Relaxed structures: CoIrSi4

One point defect at a time was put into CoIrSi4: Si-on-Co antisite; Ir vacancy; Co interstitial. The perfect cell has 24 atoms. Its lattice was held, and the atoms relaxed.

A neutral Si-on-Co antisite in CoIrSi4 (P4/mmm), 24-atom cell, relaxed in r2SCAN (VASP):
{"group": "I4/mmm", "cell": {"a": 7.604, "c": 11.449}, "sites": [["Co", "2b", 0, 0, 0.5], ["Co", "4c", 0, 0.5, 0], ["Ir", "8f", 0.25, 0.25, 0.25], ["Si", "2a", 0, 0, 0], ["Si", "16n", 0, 0.2459, 0.3861], ["Si", "16n", 0, 0.268, 0.1226]]}

A neutral Si-on-Co antisite in CoIrSi4 (P4/mmm), 24-atom cell, relaxed in PBEsol (VASP):
{"group": "I4/mmm", "cell": {"a": 7.615, "c": 11.427}, "sites": [["Co", "2b", 0, 0, 0.5], ["Co", "4c", 0, 0.5, 0], ["Ir", "8f", 0.25, 0.25, 0.25], ["Si", "2a", 0, 0, 0], ["Si", "16n", 0, 0.2459, 0.3858], ["Si", "16n", 0, 0.2679, 0.1228]]}

A neutral Ir vacancy in CoIrSi4 (P4/mmm), 24-atom cell, relaxed in r2SCAN (VASP):
{"group": "I4/mmm", "cell": {"a": 7.604, "c": 11.449}, "sites": [["Co", "8f", 0.25, 0.25, 0.25], ["Ir", "2a", 0, 0, 0], ["Ir", "4c", 0, 0.5, 0], ["Si", "16n", 0, 0.2441, 0.3659], ["Si", "16n", 0, 0.2499, 0.1365]]}

A neutral Ir vacancy in CoIrSi4 (P4/mmm), 24-atom cell, relaxed in PBEsol (VASP):
{"group": "I4/mmm", "cell": {"a": 7.615, "c": 11.427}, "sites": [["Co", "8f", 0.25, 0.25, 0.25], ["Ir", "2a", 0, 0, 0], ["Ir", "4c", 0, 0.5, 0], ["Si", "16n", 0, 0.2434, 0.3669], ["Si", "16n", 0, 0.2501, 0.1364]]}

A neutral Co interstitial in CoIrSi4 (P4/mmm), 24-atom cell, relaxed in r2SCAN (VASP):
{"group": "I4/mmm", "cell": {"a": 7.604, "c": 11.449}, "sites": [["Co", "2a", 0, 0, 0], ["Co", "4d", 0, 0.5, 0.25], ["Co", "4e", 0, 0, 0.2403], ["Ir", "8h", 0.2484, 0.2484, 0], ["Si", "16n", 0, 0.2466, 0.3633], ["Si", "16n", 0, 0.2597, 0.137]]}

A neutral Co interstitial in CoIrSi4 (P4/mmm), 24-atom cell, relaxed in PBEsol (VASP):
{"group": "I4/mmm", "cell": {"a": 7.615, "c": 11.427}, "sites": [["Co", "2b", 0, 0, 0.5], ["Co", "4d", 0, 0.5, 0.25], ["Co", "4e", 0, 0, 0.2595], ["Ir", "8h", 0.2484, 0.2484, 0.5], ["Si", "16n", 0, 0.2464, 0.1364], ["Si", "16n", 0, 0.2592, 0.3631]]}
